Relaxed structures: Ba2In2O5

In Ba2In2O5, every In atom was replaced by Al, Sc or Ga. Each began in the structure of Ba2In2O5, and the atoms and the lattice relaxed within its symmetry.

Ba2In2O5 (C2/m), relaxed in r2SCAN+D3(BJ):
{"group": "C2/m", "cell": {"a": 11.762, "b": 4.35, "c": 6.316, "beta": 109.37}, "sites": [["Ba", "4i", 0.1089, 0.5, 0.3258], ["In", "4i", 0.1461, 0, 0.8771], ["O", "2a", 0, 0, 0], ["O", "4i", 0.1524, 0, 0.5588], ["O", "4i", 0.1643, 0.5, 0.9297]]}

Ba2Al2O5 (C2/m), relaxed in r2SCAN+D3(BJ):
{"group": "C2/m", "cell": {"a": 10.364, "b": 3.826, "c": 6.477, "beta": 101.7}, "sites": [["Al", "4i", 0.154, 0, 0.9039], ["Ba", "4i", 0.0954, 0.5, 0.3269], ["O", "2a", 0, 0, 0], ["O", "4i", 0.137, 0, 0.6272], ["O", "4i", 0.1756, 0.5, 0.9489]]}

Ba2Sc2O5 (C2/m), relaxed in r2SCAN+D3(BJ):
{"group": "C2/m", "cell": {"a": 11.684, "b": 4.219, "c": 6.254, "beta": 107.72}, "sites": [["Ba", "4i", 0.1057, 0.5, 0.3284], ["O", "2a", 0, 0, 0], ["O", "4i", 0.1516, 0, 0.5801], ["O", "4i", 0.1683, 0.5, 0.9417], ["Sc", "4i", 0.1512, 0, 0.8892]]}

Ba2Ga2O5 (C2/m), relaxed in r2SCAN+D3(BJ):
{"group": "C2/m", "cell": {"a": 10.748, "b": 4.03, "c": 6.339, "beta": 103.18}, "sites": [["Ba", "4i", 0.0993, 0.5, 0.3256], ["Ga", "4i", 0.1532, 0, 0.8943], ["O", "2a", 0, 0, 0], ["O", "4i", 0.1433, 0, 0.6028], ["O", "4i", 0.174, 0.5, 0.9436]]}

Ba2Sc2O5 (C2/m), held on the lattice of Ba2In2O5, relaxed in r2SCAN:
{"group": "C2/m", "cell": {"a": 11.829, "b": 4.346, "c": 6.357, "beta": 108.98}, "sites": [["Ba", "4i", 0.1079, 0.5, 0.3277], ["O", "2a", 0, 0, 0], ["O", "4i", 0.1527, 0, 0.5843], ["O", "4i", 0.1685, 0.5, 0.941], ["Sc", "4i", 0.1516, 0, 0.8895]]}

Ba2Sc2O5 (C2/m), held on the lattice of Ba2In2O5, relaxed in PBEsol:
{"group": "C2/m", "cell": {"a": 11.781, "b": 4.334, "c": 6.312, "beta": 109.55}, "sites": [["Ba", "4i", 0.1089, 0.5, 0.3265], ["O", "2a", 0, 0, 0], ["O", "4i", 0.1537, 0, 0.5823], ["O", "4i", 0.168, 0.5, 0.9411], ["Sc", "4i", 0.1513, 0, 0.8884]]}

Ba2Sc2O5 (C2/m), held on the lattice of Ba2In2O5, relaxed in r2SCAN+D3(BJ):
{"group": "C2/m", "cell": {"a": 11.763, "b": 4.35, "c": 6.316, "beta": 109.37}, "sites": [["Ba", "4i", 0.1073, 0.5, 0.3283], ["O", "2a", 0, 0, 0], ["O", "4i", 0.1524, 0, 0.5824], ["O", "4i", 0.1676, 0.5, 0.938], ["Sc", "4i", 0.1513, 0, 0.8891]]}
